Computed properties of Nb3C2N (Immm)

Nb3C2N was derived from Ti3C2N (Immm) by replacing Ti by Nb.

How was it computed?
Structure relaxed by r2SCAN in the program VASP. Relaxed separately: PBEsol (VASP) and the machine-learned potential PET-OMAD-S.

Computing times, on virtual CPUs of a shared Intel Xeon server
Method | k-points | One run
r2SCAN (VASP) | 12×12×12 | 7.2 min on 2 CPUs
PBEsol (VASP) | 12×12×12 | 4.3 min on 1 CPU
LAK (VASP) | 12×12×12 | 8 min on 2 CPUs
OFR2 (VASP) | 12×12×12 | 2.6 min on 2 CPUs
PET-OMAD-S | n/a | under 1 s on 1 CPU
One run is the wall time to compute the 6-atom cell from scratch, at fixed geometry with those k-points, plus any analysis of its bands, orbitals and charges, which differs between methods.

The formation energy's elemental references include diamond-cubic C. The density of states is a broadened average over interpolated bands, and can be 20% or more from the value at the Fermi level itself.

Where are the atoms?
The crystal is orthorhombic (Immm). Its primitive cell in fractional coordinates:
a, b, c = 3.156, 4.436, 5.483 Å; α, β, γ = 113.86°, 106.73°, 90°
C 0.3357 0.8357 0.6714
C 0.6643 0.1643 0.3286
N 0 0.5 0
Nb 0 0 0
Nb 0.6759 0.6759 0.3517
Nb 0.3241 0.3241 0.6483

What does the calculation predict?
Formation energy (eV/atom): r2SCAN gives −0.886, PBEsol gives −0.855, PET-OMAD-S gives −0.846
Volume per atom (Å³): r2SCAN gives 11.11, PBEsol gives 10.86, PET-OMAD-S gives 10.90
Bulk modulus (GPa): PET-OMAD-S gives 285
Density of states at E_F (states/eV per atom): r2SCAN gives 0.36, PBEsol gives 0.38

It has no band gap in r2SCAN, and the states at the Fermi level are mainly Nb d.

What has been measured?
A sample of this composition has been made, with a cell that fits Fm-3m (McLeod et al., 2024).

What is known of its stability?
At 0 K, PET-OMAD-S finds no imaginary vibration in a supercell of 48 atoms.